PbSnI4 (P2/m)

The starting structure is that of PbI2 (P-3m1), with 1/2 of the Pb replaced by Sn in one ordered arrangement.

The geometry is from PBE+D3(BJ) (Quantum ESPRESSO, 60 Ry cutoff) under symmetry constraints. Single-point runs followed with the hybrid HSE06@PBE (GPAW) and GLLB-SC (GPAW). Values from the machine-learned potential PET-OMat-S+D3(BJ) follow a separate relaxation.

Computing times, on virtual CPUs of a shared server
Method | k-points | One run
PBE+D3(BJ) (Quantum ESPRESSO) | 4×6×3 | not given
GLLB-SC (GPAW) | 4×6×3 | 95 s on 2 CPUs
HSE06@PBE (GPAW) | 2×3×2 | 82 s on 2 CPUs
PET-OMat-S+D3(BJ) | n/a | under 1 s on 1 CPU
One run is the wall time to compute the 6-atom cell from scratch, at fixed geometry with those k-points, plus any analysis of its bands, orbitals and charges, which differs between methods.

Spin-orbit coupling is left out of the properties listed below, though the crystal holds I and Pb. The formation energy's elemental references include the I2 molecule.

{"space_group": "P2/m (No. 10)", "abc_angstrom": [6.964, 4.509, 7.812], "angles": [90, 90, 90], "sites": [["Sn", "1f", 0, 0.5, 0.5], ["I", "2n", 0.7281, 0.5, 0.1712], ["I", "2m", 0.2681, 0, 0.3378], ["Pb", "1a", 0, 0, 0]]}

Sn has 6 I at 3.19 Å; Pb has 6 I at 3.23 Å.

Property | Method and value
Band gap (eV) | PBE+D3(BJ) gives 1.88, HSE06@PBE gives 2.47, GLLB-SC gives 3.10
Formation energy (eV/atom) | PBE+D3(BJ) gives −0.885, PET-OMat-S+D3(BJ) gives −0.888
Volume per atom (Å³) | PBE+D3(BJ) gives 40.89, PET-OMat-S+D3(BJ) gives 41.08
Bulk modulus (GPa) | PET-OMat-S+D3(BJ) gives 13
Harmonic-mean electron mass (m_e) | GLLB-SC gives 0.355
Harmonic-mean hole mass (m_e) | GLLB-SC gives 0.74
Shear modulus (GPa) | PET-OMat-S+D3(BJ) gives 6

In PBE+D3(BJ) the gap is direct; the valence edge is mainly I p; the conduction edge is mainly Pb p and Sn p.

At 0 K, PBE+D3(BJ) in the program VASP finds no imaginary vibration at the zone centre.